Relaxed structures: MoSeTe

Sheets with different numbers of (0001) layers were taken from layered MoSeTe, stacked as in the bulk. Each sheet stands free in vacuum, and its atoms and in-plane lattice relaxed.

A sheet of MoSeTe (P63mc), 4 layers, relaxed in PBE+D3(BJ) (GPAW):
12
Lattice="3.382 0 0 -1.691 2.9289 0 0 0 36.2543" pbc="T T F"
Se 0 1.953 6.499
Mo 1.691 0.976 8.123
Te 0 1.953 9.994
Se 1.691 0.976 13.082
Mo 0 1.953 14.704
Te 1.691 0.976 16.574
Se 0 1.953 19.669
Mo 1.691 0.976 21.292
Te 0 1.953 23.162
Se 1.691 0.976 26.263
Mo 0 1.953 27.887
Te 1.691 0.976 29.758
